Relaxed structures: MgZnO2

Biaxial strain was applied to MgZnO2 in the (0001) plane. Positive strain is tensile. The atoms and the rest of the lattice relaxed, so that the only stress is the imposed one.

MgZnO2 (P3m1), relaxed in r2SCAN (VASP):
{"group": "P3m1", "cell": {"a": 3.26, "c": 10.284}, "sites": [["Mg", "1a", 0, 0, 0.7466], ["Mg", "1c", "2/3", "1/3", 0.4977], ["O", "1a", 0, 0, 0.4445], ["O", "1a", 0, 0, 0.9392], ["O", "1c", "2/3", "1/3", 0.1927], ["O", "1c", "2/3", "1/3", 0.6898], ["Zn", "1a", 0, 0, 0.2511], ["Zn", "1c", "2/3", "1/3", 0.999]]}

MgZnO2 (P3m1), relaxed in SCAN (VASP):
{"group": "P3m1", "cell": {"a": 3.251, "c": 10.265}, "sites": [["Mg", "1a", 0, 0, 0.7466], ["Mg", "1c", "2/3", "1/3", 0.498], ["O", "1a", 0, 0, 0.4447], ["O", "1a", 0, 0, 0.9389], ["O", "1c", "2/3", "1/3", 0.1926], ["O", "1c", "2/3", "1/3", 0.69], ["Zn", "1a", 0, 0, 0.2513], ["Zn", "1c", "2/3", "1/3", 0.9985]]}

MgZnO2 (P3m1), relaxed in LDA (SIESTA):
{"group": "P3m1", "cell": {"a": 3.244, "c": 10.104}, "sites": [["Mg", "1a", 0, 0, 0.7472], ["Mg", "1c", "2/3", "1/3", 0.4951], ["O", "1a", 0, 0, 0.4428], ["O", "1a", 0, 0, 0.9429], ["O", "1c", "2/3", "1/3", 0.1938], ["O", "1c", "2/3", "1/3", 0.6906], ["Zn", "1a", 0, 0, 0.2487], ["Zn", "1c", "2/3", "1/3", 0.9995]]}

MgZnO2 (P3m1), -2% biaxial strain in the (0001) plane, relaxed in r2SCAN (VASP):
{"group": "P3m1", "cell": {"a": 3.194, "c": 10.496}, "sites": [["Mg", "1a", 0, 0, 0.749], ["Mg", "1c", "2/3", "1/3", 0.5002], ["O", "1a", 0, 0, 0.442], ["O", "1a", 0, 0, 0.9365], ["O", "1c", "2/3", "1/3", 0.1898], ["O", "1c", "2/3", "1/3", 0.6878], ["Zn", "1a", 0, 0, 0.2537], ["Zn", "1c", "2/3", "1/3", 0.0016]]}

MgZnO2 (P3m1), -2% biaxial strain in the (0001) plane, relaxed in PBEsol (Quantum ESPRESSO):
{"group": "P3m1", "cell": {"a": 3.196, "c": 10.497}, "sites": [["Mg", "1a", 0, 0, 0.7493], ["Mg", "1c", "2/3", "1/3", 0.4995], ["O", "1a", 0, 0, 0.4411], ["O", "1a", 0, 0, 0.9375], ["O", "1c", "2/3", "1/3", 0.19], ["O", "1c", "2/3", "1/3", 0.6875], ["Zn", "1a", 0, 0, 0.2536], ["Zn", "1c", "2/3", "1/3", 0.0022]]}

MgZnO2 (P3m1), -2% biaxial strain in the (0001) plane, relaxed in SCAN (VASP):
{"group": "P3m1", "cell": {"a": 3.186, "c": 10.481}, "sites": [["Mg", "1a", 0, 0, 0.7487], ["Mg", "1c", "2/3", "1/3", 0.5003], ["O", "1a", 0, 0, 0.4422], ["O", "1a", 0, 0, 0.9361], ["O", "1c", "2/3", "1/3", 0.1899], ["O", "1c", "2/3", "1/3", 0.6874], ["Zn", "1a", 0, 0, 0.2543], ["Zn", "1c", "2/3", "1/3", 0.0017]]}

MgZnO2 (P3m1), -2% biaxial strain in the (0001) plane, relaxed in LDA (SIESTA):
{"group": "P3m1", "cell": {"a": 3.179, "c": 10.359}, "sites": [["Mg", "1a", 0, 0, 0.7499], ["Mg", "1c", "2/3", "1/3", 0.4982], ["O", "1a", 0, 0, 0.44], ["O", "1a", 0, 0, 0.9396], ["O", "1c", "2/3", "1/3", 0.1905], ["O", "1c", "2/3", "1/3", 0.688], ["Zn", "1a", 0, 0, 0.252], ["Zn", "1c", "2/3", "1/3", 0.0025]]}

MgZnO2 (P3m1), -1% biaxial strain in the (0001) plane, relaxed in r2SCAN (VASP):
{"group": "P3m1", "cell": {"a": 3.227, "c": 10.391}, "sites": [["Mg", "1a", 0, 0, 0.7477], ["Mg", "1c", "2/3", "1/3", 0.4991], ["O", "1a", 0, 0, 0.4434], ["O", "1a", 0, 0, 0.9377], ["O", "1c", "2/3", "1/3", 0.1912], ["O", "1c", "2/3", "1/3", 0.6888], ["Zn", "1a", 0, 0, 0.2526], ["Zn", "1c", "2/3", "1/3", 0.0001]]}

MgZnO2 (P3m1), -1% biaxial strain in the (0001) plane, relaxed in PBEsol (Quantum ESPRESSO):
{"group": "P3m1", "cell": {"a": 3.229, "c": 10.39}, "sites": [["Mg", "1a", 0, 0, 0.7481], ["Mg", "1c", "2/3", "1/3", 0.4982], ["O", "1a", 0, 0, 0.4423], ["O", "1a", 0, 0, 0.9389], ["O", "1c", "2/3", "1/3", 0.1914], ["O", "1c", "2/3", "1/3", 0.6886], ["Zn", "1a", 0, 0, 0.2522], ["Zn", "1c", "2/3", "1/3", 0.0009]]}

MgZnO2 (P3m1), -1% biaxial strain in the (0001) plane, relaxed in SCAN (VASP):
{"group": "P3m1", "cell": {"a": 3.218, "c": 10.375}, "sites": [["Mg", "1a", 0, 0, 0.7477], ["Mg", "1c", "2/3", "1/3", 0.4991], ["O", "1a", 0, 0, 0.4432], ["O", "1a", 0, 0, 0.9376], ["O", "1c", "2/3", "1/3", 0.1913], ["O", "1c", "2/3", "1/3", 0.6886], ["Zn", "1a", 0, 0, 0.2527], ["Zn", "1c", "2/3", "1/3", 0.0005]]}

MgZnO2 (P3m1), -1% biaxial strain in the (0001) plane, relaxed in LDA (SIESTA):
{"group": "P3m1", "cell": {"a": 3.212, "c": 10.239}, "sites": [["Mg", "1a", 0, 0, 0.7487], ["Mg", "1c", "2/3", "1/3", 0.4968], ["O", "1a", 0, 0, 0.4413], ["O", "1a", 0, 0, 0.9411], ["O", "1c", "2/3", "1/3", 0.1921], ["O", "1c", "2/3", "1/3", 0.6893], ["Zn", "1a", 0, 0, 0.2504], ["Zn", "1c", "2/3", "1/3", 0.001]]}

MgZnO2 (P3m1), +1% biaxial strain in the (0001) plane, relaxed in r2SCAN (VASP):
{"group": "P3m1", "cell": {"a": 3.292, "c": 10.16}, "sites": [["Mg", "1a", 0, 0, 0.7452], ["Mg", "1c", "2/3", "1/3", 0.4963], ["O", "1a", 0, 0, 0.446], ["O", "1a", 0, 0, 0.9406], ["O", "1c", "2/3", "1/3", 0.1943], ["O", "1c", "2/3", "1/3", 0.6911], ["Zn", "1a", 0, 0, 0.2498], ["Zn", "1c", "2/3", "1/3", 0.9972]]}

MgZnO2 (P3m1), +1% biaxial strain in the (0001) plane, relaxed in PBEsol (Quantum ESPRESSO):
{"group": "P3m1", "cell": {"a": 3.294, "c": 10.152}, "sites": [["Mg", "1a", 0, 0, 0.7455], ["Mg", "1c", "2/3", "1/3", 0.4953], ["O", "1a", 0, 0, 0.445], ["O", "1a", 0, 0, 0.942], ["O", "1c", "2/3", "1/3", 0.1947], ["O", "1c", "2/3", "1/3", 0.6909], ["Zn", "1a", 0, 0, 0.2492], ["Zn", "1c", "2/3", "1/3", 0.9981]]}

MgZnO2 (P3m1), +1% biaxial strain in the (0001) plane, relaxed in SCAN (VASP):
{"group": "P3m1", "cell": {"a": 3.283, "c": 10.144}, "sites": [["Mg", "1a", 0, 0, 0.7453], ["Mg", "1c", "2/3", "1/3", 0.4963], ["O", "1a", 0, 0, 0.4457], ["O", "1a", 0, 0, 0.9408], ["O", "1c", "2/3", "1/3", 0.1944], ["O", "1c", "2/3", "1/3", 0.691], ["Zn", "1a", 0, 0, 0.2493], ["Zn", "1c", "2/3", "1/3", 0.9979]]}

MgZnO2 (P3m1), +1% biaxial strain in the (0001) plane, relaxed in LDA (SIESTA):
{"group": "P3m1", "cell": {"a": 3.277, "c": 9.947}, "sites": [["Mg", "1a", 0, 0, 0.7453], ["Mg", "1c", "2/3", "1/3", 0.493], ["O", "1a", 0, 0, 0.4448], ["O", "1a", 0, 0, 0.9448], ["O", "1c", "2/3", "1/3", 0.196], ["O", "1c", "2/3", "1/3", 0.6922], ["Zn", "1a", 0, 0, 0.2468], ["Zn", "1c", "2/3", "1/3", 0.9976]]}

MgZnO2 (P3m1), +2% biaxial strain in the (0001) plane, relaxed in r2SCAN (VASP):
{"group": "P3m1", "cell": {"a": 3.325, "c": 10.018}, "sites": [["Mg", "1a", 0, 0, 0.7437], ["Mg", "1c", "2/3", "1/3", 0.4946], ["O", "1a", 0, 0, 0.4475], ["O", "1a", 0, 0, 0.9425], ["O", "1c", "2/3", "1/3", 0.1963], ["O", "1c", "2/3", "1/3", 0.6926], ["Zn", "1a", 0, 0, 0.2476], ["Zn", "1c", "2/3", "1/3", 0.9957]]}

MgZnO2 (P3m1), +2% biaxial strain in the (0001) plane, relaxed in PBEsol (Quantum ESPRESSO):
{"group": "P3m1", "cell": {"a": 3.327, "c": 10.006}, "sites": [["Mg", "1a", 0, 0, 0.7437], ["Mg", "1c", "2/3", "1/3", 0.4934], ["O", "1a", 0, 0, 0.4468], ["O", "1a", 0, 0, 0.9437], ["O", "1c", "2/3", "1/3", 0.1967], ["O", "1c", "2/3", "1/3", 0.6923], ["Zn", "1a", 0, 0, 0.2475], ["Zn", "1c", "2/3", "1/3", 0.9963]]}

MgZnO2 (P3m1), +2% biaxial strain in the (0001) plane, relaxed in SCAN (VASP):
{"group": "P3m1", "cell": {"a": 3.316, "c": 9.997}, "sites": [["Mg", "1a", 0, 0, 0.7436], ["Mg", "1c", "2/3", "1/3", 0.4945], ["O", "1a", 0, 0, 0.4474], ["O", "1a", 0, 0, 0.9425], ["O", "1c", "2/3", "1/3", 0.1964], ["O", "1c", "2/3", "1/3", 0.6925], ["Zn", "1a", 0, 0, 0.2477], ["Zn", "1c", "2/3", "1/3", 0.996]]}

MgZnO2 (P3m1), +2% biaxial strain in the (0001) plane, relaxed in LDA (SIESTA):
{"group": "P3m1", "cell": {"a": 3.309, "c": 9.728}, "sites": [["Mg", "1a", 0, 0, 0.7424], ["Mg", "1c", "2/3", "1/3", 0.4901], ["O", "1a", 0, 0, 0.4478], ["O", "1a", 0, 0, 0.9473], ["O", "1c", "2/3", "1/3", 0.1992], ["O", "1c", "2/3", "1/3", 0.6944], ["Zn", "1a", 0, 0, 0.2445], ["Zn", "1c", "2/3", "1/3", 0.995]]}

MgZnO2 (P3m1), +2% biaxial strain in the (0001) plane, other dimensions held, relaxed in r2SCAN (VASP):
{"group": "P3m1", "cell": {"a": 3.325, "c": 10.284}, "sites": [["Mg", "1a", 0, 0, 0.7458], ["Mg", "1c", "2/3", "1/3", 0.4964], ["O", "1a", 0, 0, 0.4451], ["O", "1a", 0, 0, 0.9408], ["O", "1c", "2/3", "1/3", 0.1941], ["O", "1c", "2/3", "1/3", 0.6908], ["Zn", "1a", 0, 0, 0.2496], ["Zn", "1c", "2/3", "1/3", 0.998]]}

MgZnO2 (P3m1), +2% biaxial strain in the (0001) plane, other dimensions held, relaxed in PBEsol (Quantum ESPRESSO):
{"group": "P3m1", "cell": {"a": 3.327, "c": 10.277}, "sites": [["Mg", "1a", 0, 0, 0.7461], ["Mg", "1c", "2/3", "1/3", 0.4954], ["O", "1a", 0, 0, 0.4441], ["O", "1a", 0, 0, 0.9421], ["O", "1c", "2/3", "1/3", 0.1943], ["O", "1c", "2/3", "1/3", 0.6906], ["Zn", "1a", 0, 0, 0.2493], ["Zn", "1c", "2/3", "1/3", 0.9987]]}

MgZnO2 (P3m1), +2% biaxial strain in the (0001) plane, other dimensions held, relaxed in SCAN (VASP):
{"group": "P3m1", "cell": {"a": 3.316, "c": 10.266}, "sites": [["Mg", "1a", 0, 0, 0.7457], ["Mg", "1c", "2/3", "1/3", 0.4961], ["O", "1a", 0, 0, 0.4447], ["O", "1a", 0, 0, 0.9408], ["O", "1c", "2/3", "1/3", 0.1943], ["O", "1c", "2/3", "1/3", 0.6904], ["Zn", "1a", 0, 0, 0.2497], ["Zn", "1c", "2/3", "1/3", 0.9988]]}

MgZnO2 (P3m1), +2% biaxial strain in the (0001) plane, other dimensions held, relaxed in LDA (SIESTA):
{"group": "P3m1", "cell": {"a": 3.309, "c": 10.106}, "sites": [["Mg", "1a", 0, 0, 0.7463], ["Mg", "1c", "2/3", "1/3", 0.4933], ["O", "1a", 0, 0, 0.4433], ["O", "1a", 0, 0, 0.9448], ["O", "1c", "2/3", "1/3", 0.1953], ["O", "1c", "2/3", "1/3", 0.6916], ["Zn", "1a", 0, 0, 0.2472], ["Zn", "1c", "2/3", "1/3", 0.9989]]}
